Relaxed structures: CoNiSi2

Films of CoNiSi2 with (110) faces were cut to different thicknesses. Each has the bulk's composition, and bare surfaces. Indices refer to the conventional cell of the ordered crystal (Pmm2). On the tetragonal axes of the simpler crystal in which Co and Ni aren't told apart, (110) is of the type {110}. The in-plane lattice was held at the bulk's, and all atoms relaxed.

The (110) surface of CoNiSi2 (Pmm2), 4.4 Å film, relaxed in PBE:
8
Lattice="4.4155 0 0 0 4.7453 0 0 0 15.1859" pbc="T T F"
Ni 3.943 1.594 6.432
Si 3.943 4.002 6.423
Si 1.735 0.75 6.55
Co 1.735 3.145 6.667
Co 3.943 3.145 8.518
Si 3.943 0.75 8.636
Ni 1.735 1.594 8.754
Si 1.735 4.002 8.763

The (110) surface of CoNiSi2 (Pmm2), 8.7 Å film, relaxed in PBE:
16
Lattice="4.4155 0 0 0 4.7453 0 0 0 19.5578" pbc="T T F"
Ni 3.787 1.591 6.429
Si 3.796 3.971 6.43
Si 1.583 0.752 6.523
Co 1.586 3.129 6.679
Si 3.788 0.765 8.58
Co 3.812 3.172 8.633
Si 1.575 4.006 8.743
Ni 1.584 1.597 8.802
Ni 3.464 1.597 10.755
Si 3.472 4.006 10.814
Co 1.236 3.172 10.925
Si 1.26 0.765 10.978
Co 3.461 3.129 12.879
Si 3.465 0.752 13.035
Ni 1.26 1.591 13.129
Si 1.252 3.971 13.128
